K2V2Sb2O7 (P-3m1)

The starting structure is that of K2Sb2Al2O7 (P-3m1), with Al replaced by V.

VASP relaxed the atoms and the lattice in PBE+U, with PBE PAW potentials (O, K_sv, V_pv, Sb), a 520 eV cutoff, Gaussian smearing of 0.05 eV, U = 3.25 eV on V d and 4×3×2 k-points along the computed cell's own vectors. r2SCAN was run once at that geometry, with no U, from the same starting spins. The spins are collinear and spin–orbit coupling is left out, so no moment has an orbital part. An atom's moment is the part within a sphere round it, so the atoms' moments needn't add up to the cell's. In a test, such moments on V to Ni lay typically 0.2 to 0.4 μB from measured ordered moments. In a test, a search of spin orders like the one below ended with antiparallel spins for three in four known antiferromagnets, and with parallel ones for seven in eight ferromagnets.

Computing times, on virtual CPUs of a shared Intel Xeon server
Method | k-points | Work | Runs | Total CPU time
PBE+U (VASP) | 4×3×2 | 1 cell of 26 atoms, relaxed | 9 | 4.9 h
r2SCAN (VASP) | 4×3×2 | 1 cell of 26 atoms, fixed geometry | 1 | 82 min
A total includes any relaxation, mostly from another method's geometry, and further runs for band edges, spin states, other properties or references, whose cells and meshes can differ.

The PBE+U formation energy is against the pure elements, each relaxed by the same method but with no U on V. It includes the fitted corrections of Wang et al. (2021) that the Materials Project uses: −0.687 eV for each O and −1.700 eV for each V. In a test on known compounds, such values lay typically 0.05 eV per atom from measured enthalpies, and over 0.18 in one case of ten. It doesn't show whether the crystal is stable against other compounds.

The crystal is trigonal (P-3m1). Its 26-atom cell in JSON:
{"lattice_angstrom": [[-6.001, 0.0, 0.0], [0.0, 0.0, -8.42], [0.0, -10.3941, 0.0]], "species": ["O", "O", "O", "O", "O", "O", "O", "O", "O", "O", "O", "O", "O", "O", "K", "K", "K", "K", "V", "V", "V", "V", "Sb", "Sb", "Sb", "Sb"], "fractional": [[0.5, 0.7009, 0.6757], [0.0, 0.2991, 0.8243], [0.2365, 0.2991, 0.5878], [0.7365, 0.7009, 0.9122], [0.0, 0.0, 0.0], [0.2635, 0.7009, 0.9122], [0.7635, 0.2991, 0.5878], [0.0, 0.7009, 0.1757], [0.5, 0.2991, 0.3243], [0.7365, 0.2991, 0.0878], [0.2365, 0.7009, 0.4122], [0.5, 0.0, 0.5], [0.7635, 0.7009, 0.4122], [0.2635, 0.2991, 0.0878], [0.0, 0.589, 0.6667], [0.5, 0.411, 0.8333], [0.5, 0.589, 0.1667], [0.0, 0.411, 0.3333], [0.0, 0.7779, 0.0], [0.0, 0.2221, 0.0], [0.5, 0.7779, 0.5], [0.5, 0.2221, 0.5], [0.0, 0.1677, 0.6667], [0.5, 0.8323, 0.8333], [0.5, 0.1677, 0.1667], [0.0, 0.8323, 0.3333]]}

Spin moments in μB, in the same order of atoms:
PBE+U: 0.01 0.01 −0.01 −0.01 0.00 −0.01 −0.01 −0.01 −0.01 0.01 0.01 0.00 0.01 0.01 0.00 0.00 0.00 0.00 1.83 −1.83 −1.83 1.83 0.01 0.01 −0.01 −0.01
r2SCAN: 0.01 0.01 0.00 0.00 0.00 0.00 0.00 −0.01 −0.01 0.00 0.00 0.00 0.00 0.00 0.00 0.00 0.00 0.00 1.74 −1.74 −1.74 1.74 0.01 0.01 −0.01 −0.01

Property | Method and value
Net spin moment of the 26-atom cell | PBE+U gives 0.00 μB, r2SCAN gives 0.00 μB
Formation energy | PBE+U gives −2.091 eV/atom
Volume | PBE+U gives 20.20 Å³ per atom

In PBE+U the state given has antiparallel spins that cancel, and a gap at the computed k-points. Its spins started with sizes of 3 μB on V. The cell was doubled to hold this order. The crystal was first relaxed from a start with parallel spins, and two other patterns of signs were then tried at that geometry. The lower lay 21 meV per atom of V below the first state, so it was relaxed in its turn and is the one given. The first had parallel spins, with a net moment of 8.00 μB for this cell. An order that wasn't tried may lie lower. The relaxation kept the symmetry of the atoms and their starting spins. Any distortions of under 0.02 Å were then averaged out.